Hexagonal TaNbW2Se8 from first principles

The starting structure is that of WSe2 (P6_3/mmc), with 1/4 of the W replaced by Nb and 1/4 of the W replaced by Ta in one ordered arrangement.

Method
VASP relaxed the cell in r2SCAN+D3(BJ), with PBE PAW potentials (Se, Nb_sv, Ta_pv, W_sv), a 450 eV cutoff, Gaussian smearing of 0.1 eV. A copy was also relaxed with PBE+D3(BJ) (VASP).

Computing times, on virtual CPUs of a shared server
Method | k-points | One run
r2SCAN+D3(BJ) (VASP) | 10×10×1 | not given
r2SCAN+D3(BJ) (GPAW) | 10×10×1 | 2 min on 8 CPUs
PBE+D3(BJ) (VASP) | 10×10×1 | not given
r2SCAN+rVV10 (VASP) | 10×10×1 | not given
One run is the wall time to compute the 12-atom cell from scratch, at fixed geometry with those k-points, plus any analysis of its bands, orbitals and charges, which differs between methods.

The density of states is a broadened average over interpolated bands, and can be 20% or more from the value at the Fermi level itself. The k-mesh alone can make changes of about 3% in the density of states, so its trend here is hardly resolved.

Properties
Property | Method and value
Formation energy (eV/atom) | r2SCAN+D3(BJ) gives −0.769, PBE+D3(BJ) gives −0.679
Volume per atom (Å³) | r2SCAN+D3(BJ) gives 21.30, PBE+D3(BJ) gives 20.56
Bulk modulus (GPa) | PBE+D3(BJ) gives 55
Density of states within 0.4 eV of E_F (states/eV per atom) | r2SCAN+D3(BJ) gives 0.35, PBE+D3(BJ) gives 0.38

It has no band gap in r2SCAN+D3(BJ), and the states at the Fermi level are mainly Nb d and Ta d. The tight-binding model GFN1-xTB disagrees on the volume per atom, giving 18.44 Å³.

Stability
At 0 K, PBE+D3(BJ) finds no imaginary vibration at the zone centre.

Structure
The crystal is hexagonal (P-6m2). Its primitive cell in extended XYZ format, in Å:
12
Lattice="1.6877 2.9233 0 1.6877 -2.9233 0 0 0 -25.9041" pbc="T T T"
Se 1.688 0.974 -1.689
Se 1.688 -0.974 -21.073
Se 1.688 0.974 -24.215
Se 1.688 -0.974 -17.798
Se 1.688 0.974 -14.637
Se 1.688 -0.974 -8.106
Se 1.688 0.974 -11.268
Se 1.688 -0.974 -4.831
Nb 1.688 -0.974 0
Ta 1.688 -0.974 -12.952
W 1.688 0.974 -19.436
W 1.688 0.974 -6.468